Relaxed structures: HfZr5In4

Films of HfZr5In4 with (110) faces were cut to different thicknesses. Each has the bulk's composition, and bare surfaces. The in-plane lattice was held at the bulk's, and all atoms relaxed.

HfZr5In4 (P4/mmm), relaxed in PBEsol:
{"group": "P4/mmm", "cell": {"a": 3.119, "c": 22.125}, "sites": [["Hf", "1a", 0, 0, 0], ["In", "2g", 0, 0, 0.2035], ["In", "2g", 0, 0, 0.4013], ["Zr", "1d", 0.5, 0.5, 0.5], ["Zr", "2h", 0.5, 0.5, 0.1007], ["Zr", "2h", 0.5, 0.5, 0.3028]]}

The (110) surface of HfZr5In4 (P4/mmm), 4.4 Å film, relaxed in r2SCAN:
20
Lattice="22.417 0 0 0 4.4556 0 0 0 15.2054" pbc="T T F"
In 4.555 2.228 6.441
In 17.862 2.228 6.441
Zr 6.737 0 6.525
Zr 11.209 0 6.543
Zr 15.68 0 6.525
In 8.975 2.228 6.486
In 13.442 2.228 6.486
Zr 2.301 0 6.57
Zr 20.116 0 6.57
Hf 0 2.228 6.657
Hf 0 0 8.549
Zr 2.301 2.228 8.636
Zr 20.116 2.228 8.636
In 8.975 0 8.719
In 13.442 0 8.719
Zr 6.737 2.228 8.68
Zr 11.209 2.228 8.662
Zr 15.68 2.228 8.68
In 4.555 0 8.765
In 17.862 0 8.765

The (110) surface of HfZr5In4 (P4/mmm), 4.4 Å film, relaxed in PBEsol:
20
Lattice="22.1253 0 0 0 4.4108 0 0 0 15.2054" pbc="T T F"
Zr 6.662 0 6.546
Zr 15.463 0 6.546
In 4.492 2.205 6.453
In 8.865 2.205 6.484
In 13.26 2.205 6.484
In 17.633 2.205 6.453
Zr 2.255 0 6.58
Zr 11.063 0 6.551
Zr 19.87 0 6.58
Hf 0 2.205 6.649
Hf 0 0 8.557
Zr 2.255 2.205 8.625
Zr 19.87 2.205 8.625
In 8.865 0 8.721
In 13.26 0 8.721
Zr 6.662 2.205 8.659
Zr 11.063 2.205 8.654
Zr 15.463 2.205 8.659
In 4.492 0 8.752
In 17.633 0 8.752

The (110) surface of HfZr5In4 (P4/mmm), 6.6 Å film, relaxed in r2SCAN:
30
Lattice="22.417 0 0 0 4.4556 0 0 0 17.4107" pbc="T T F"
In 4.541 2.228 6.374
In 8.98 2.228 6.412
In 13.437 2.228 6.412
In 17.876 2.228 6.374
Zr 2.286 0 6.573
Zr 6.75 0 6.555
Zr 11.209 0 6.561
Zr 15.667 0 6.555
Zr 20.131 0 6.573
Hf 0 2.228 6.683
Hf 0 0 8.705
In 4.562 0 8.705
In 8.987 0 8.705
In 13.43 0 8.705
In 17.855 0 8.705
Zr 2.305 2.228 8.705
Zr 6.756 2.228 8.705
Zr 11.209 2.228 8.705
Zr 15.661 2.228 8.705
Zr 20.112 2.228 8.705
Hf 0 2.228 10.728
Zr 2.286 0 10.838
Zr 11.209 0 10.85
Zr 20.131 0 10.838
Zr 6.75 0 10.855
Zr 15.667 0 10.855
In 4.541 2.228 11.037
In 8.98 2.228 10.999
In 13.437 2.228 10.999
In 17.876 2.228 11.037

The (110) surface of HfZr5In4 (P4/mmm), 6.6 Å film, relaxed in PBEsol:
30
Lattice="22.1253 0 0 0 4.4108 0 0 0 17.4107" pbc="T T F"
In 4.493 2.205 6.398
In 8.869 2.205 6.427
In 13.257 2.205 6.427
In 17.633 2.205 6.398
Zr 2.253 0 6.625
Zr 6.68 0 6.584
Zr 11.063 0 6.594
Zr 15.445 0 6.584
Zr 19.872 0 6.625
Hf 0 2.205 6.723
Hf 0 0 8.705
In 4.522 0 8.705
In 8.874 0 8.705
In 13.251 0 8.705
In 17.603 0 8.705
Zr 2.296 2.205 8.705
Zr 6.679 2.205 8.705
Zr 11.063 2.205 8.705
Zr 15.446 2.205 8.705
Zr 19.829 2.205 8.705
Hf 0 2.205 10.688
Zr 2.253 0 10.786
Zr 6.68 0 10.826
Zr 11.063 0 10.816
Zr 15.445 0 10.826
Zr 19.872 0 10.786
In 4.493 2.205 11.013
In 8.869 2.205 10.984
In 13.257 2.205 10.984
In 17.633 2.205 11.013

The (110) surface of HfZr5In4 (P4/mmm), 8.8 Å film, relaxed in r2SCAN:
40
Lattice="22.417 0 0 0 4.4556 0 0 0 19.6161" pbc="T T F"
In 4.567 2.228 6.345
In 17.85 2.228 6.345
In 8.981 2.228 6.406
In 13.436 2.228 6.406
Zr 2.31 0 6.516
Zr 6.767 0 6.534
Zr 15.65 0 6.534
Zr 20.107 0 6.516
Zr 11.209 0 6.566
Hf 0 2.228 6.649
In 4.546 0 8.64
In 17.871 0 8.64
Hf 0 0 8.66
In 8.978 0 8.661
In 13.439 0 8.661
Zr 2.287 2.228 8.663
Zr 6.739 2.228 8.722
Zr 11.209 2.228 8.729
Zr 15.678 2.228 8.722
Zr 20.13 2.228 8.663
Zr 6.739 0 10.894
Zr 11.209 0 10.887
Zr 15.678 0 10.894
Zr 2.287 0 10.953
Zr 20.13 0 10.953
Hf 0 2.228 10.956
In 4.546 2.228 10.976
In 8.978 2.228 10.955
In 13.439 2.228 10.955
In 17.871 2.228 10.976
Hf 0 0 12.967
Zr 2.31 2.228 13.1
Zr 6.767 2.228 13.082
Zr 11.209 2.228 13.05
Zr 15.65 2.228 13.082
Zr 20.107 2.228 13.1
In 8.981 0 13.21
In 13.436 0 13.21
In 4.567 0 13.271
In 17.85 0 13.271

The (110) surface of HfZr5In4 (P4/mmm), 8.8 Å film, relaxed in PBEsol:
40
Lattice="22.1253 0 0 0 4.4108 0 0 0 19.6161" pbc="T T F"
In 4.501 2.205 6.382
In 8.864 2.205 6.435
In 13.261 2.205 6.435
In 17.625 2.205 6.382
Zr 2.257 0 6.557
Zr 6.677 0 6.576
Zr 11.063 0 6.604
Zr 15.449 0 6.576
Zr 19.868 0 6.557
Hf 0 2.205 6.681
Hf 0 0 8.678
In 4.485 0 8.658
In 8.86 0 8.678
In 13.265 0 8.678
In 17.641 0 8.658
Zr 2.263 2.205 8.681
Zr 6.65 2.205 8.734
Zr 11.063 2.205 8.742
Zr 15.476 2.205 8.734
Zr 19.862 2.205 8.681
Zr 2.263 0 10.935
Zr 6.65 0 10.882
Zr 11.063 0 10.874
Zr 15.476 0 10.882
Zr 19.862 0 10.935
Hf 0 2.205 10.938
In 8.86 2.205 10.938
In 13.265 2.205 10.938
In 4.485 2.205 10.958
In 17.641 2.205 10.958
Hf 0 0 12.935
Zr 6.677 2.205 13.04
Zr 11.063 2.205 13.012
Zr 15.449 2.205 13.04
Zr 2.257 2.205 13.06
Zr 19.868 2.205 13.06
In 4.501 0 13.234
In 8.864 0 13.181
In 13.261 0 13.181
In 17.625 0 13.234
